Relaxed structures: SiC

The amount of B in SiC was varied, by putting it in place of one C atom (site 5 of 7) in cells of 42 and 14 atoms. In each cell the atoms and the lattice relaxed.

B substituting for C (site 5 of 7) in SiC (R3m), 4.76% B, spin-polarized, relaxed in PBE (Quantum ESPRESSO):
42
Lattice="0.0002 5.3717 -0.0001 -4.6517 2.6857 -0.0002 -1.5499 0.8949 17.8134" pbc="T T T"
C -1.551 0.896 0.641
C -4.652 6.267 0.641
B -3.102 3.581 0.663
Si -1.55 0.895 2.562
Si -3.101 3.581 2.605
Si -4.651 6.267 2.562
C -4.666 4.485 3.218
C -1.535 4.485 3.219
C -3.101 7.145 3.218
Si -4.658 4.48 5.118
Si -1.543 4.48 5.118
Si -3.101 7.154 5.118
C -3.101 3.581 5.744
C -1.55 0.895 5.76
C -4.651 6.267 5.76
Si -3.101 3.581 7.645
Si -1.55 0.895 7.652
Si -4.651 6.266 7.652
C -4.65 2.686 8.28
C -1.551 2.686 8.28
C -3.1 5.37 8.28
Si -4.651 2.685 10.176
Si -1.551 2.686 10.176
Si -3.1 5.371 10.176
C -3.101 1.79 10.805
C -4.652 4.476 10.801
C -1.55 4.476 10.805
Si -3.1 1.79 12.708
Si -4.651 4.476 12.702
Si -1.55 4.476 12.708
C -4.651 2.689 13.34
C -1.547 2.684 13.34
C -3.103 5.369 13.34
Si -4.651 2.691 15.238
Si -1.545 2.683 15.238
Si -3.105 5.368 15.238
C -3.088 3.574 15.866
C -4.651 6.281 15.866
C -1.562 6.26 15.866
Si -3.074 3.565 17.769
Si -4.651 6.297 17.769
Si -1.577 6.251 17.769

B substituting for C (site 5 of 7) in SiC (R3m), 14.3% B, relaxed in PBE (Quantum ESPRESSO):
14
Lattice="-1.5512 2.6867 0 1.5512 2.6867 0 -1.5512 -0.8956 -18.1225" pbc="T T T"
B -1.551 2.687 -17.394
Si -1.551 2.687 -15.382
C -1.551 0.896 -14.736
Si -1.551 0.896 -12.839
C -1.551 2.687 -12.198
Si -1.551 2.687 -10.308
C 0 1.791 -9.672
Si 0 1.791 -7.782
C 0 3.582 -7.148
Si 0 3.582 -5.252
C 0 1.791 -4.611
Si 0 1.791 -2.72
C -1.551 2.687 -2.087
Si -1.551 2.687 -0.198
